Relaxed structures: RhAl

In RhAl, a fraction x of the Rh atoms was replaced by Pd. Every composition used one cell of 6 atoms with 3 of these sites, and the atoms and the lattice relaxed.

RhAl (R-3m), relaxed in r2SCAN (VASP):
{"group": "R-3m", "cell": {"a": 4.209, "c": 5.16}, "sites": [["Al", "3b", 0, 0, 0.5], ["Rh", "3a", 0, 0, 0]]}

RhAl (R-3m), relaxed in TM (VASP):
{"group": "R-3m", "cell": {"a": 4.206, "c": 5.154}, "sites": [["Al", "3b", 0, 0, 0.5], ["Rh", "3a", 0, 0, 0]]}

PdRh2Al3 (P-3m1), unstable to distortion according to a learned potential, relaxed in PBEsol (VASP):
{"group": "P-3m1", "cell": {"a": 4.238, "c": 5.196}, "sites": [["Al", "1b", 0, 0, 0.5], ["Al", "2d", "1/3", "2/3", 0.1725], ["Pd", "1a", 0, 0, 0], ["Rh", "2d", "1/3", "2/3", 0.6669]]}

PdRh2Al3 (P-3m1), unstable to distortion according to a learned potential, relaxed in LDA (Quantum ESPRESSO):
{"group": "P-3m1", "cell": {"a": 4.206, "c": 5.156}, "sites": [["Al", "1b", 0, 0, 0.5], ["Al", "2d", "1/3", "2/3", 0.1724], ["Pd", "1a", 0, 0, 0], ["Rh", "2d", "1/3", "2/3", 0.6668]]}

PdRh2Al3 (P-3m1), unstable to distortion according to a learned potential, relaxed in TM (VASP):
{"group": "P-3m1", "cell": {"a": 4.24, "c": 5.199}, "sites": [["Al", "1b", 0, 0, 0.5], ["Al", "2d", "1/3", "2/3", 0.1723], ["Pd", "1a", 0, 0, 0], ["Rh", "2d", "1/3", "2/3", 0.6669]]}

Pd2RhAl3 (P-3m1), relaxed in PBEsol (VASP):
{"group": "P-3m1", "cell": {"a": 4.27, "c": 5.241}, "sites": [["Al", "1b", 0, 0, 0.5], ["Al", "2d", "1/3", "2/3", 0.1619], ["Pd", "2d", "1/3", "2/3", 0.6689], ["Rh", "1a", 0, 0, 0]]}

Pd2RhAl3 (P-3m1), relaxed in LDA (Quantum ESPRESSO):
{"group": "P-3m1", "cell": {"a": 4.236, "c": 5.199}, "sites": [["Al", "1b", 0, 0, 0.5], ["Al", "2d", "1/3", "2/3", 0.1622], ["Pd", "2d", "1/3", "2/3", 0.6692], ["Rh", "1a", 0, 0, 0]]}

Pd2RhAl3 (P-3m1), relaxed in TM (VASP):
{"group": "P-3m1", "cell": {"a": 4.272, "c": 5.242}, "sites": [["Al", "1b", 0, 0, 0.5], ["Al", "2d", "1/3", "2/3", 0.1621], ["Pd", "2d", "1/3", "2/3", 0.6687], ["Rh", "1a", 0, 0, 0]]}

PdAl (R-3m), relaxed in TM (VASP):
{"group": "R-3m", "cell": {"a": 4.305, "c": 5.269}, "sites": [["Al", "3b", 0, 0, 0.5], ["Pd", "3a", 0, 0, 0]]}
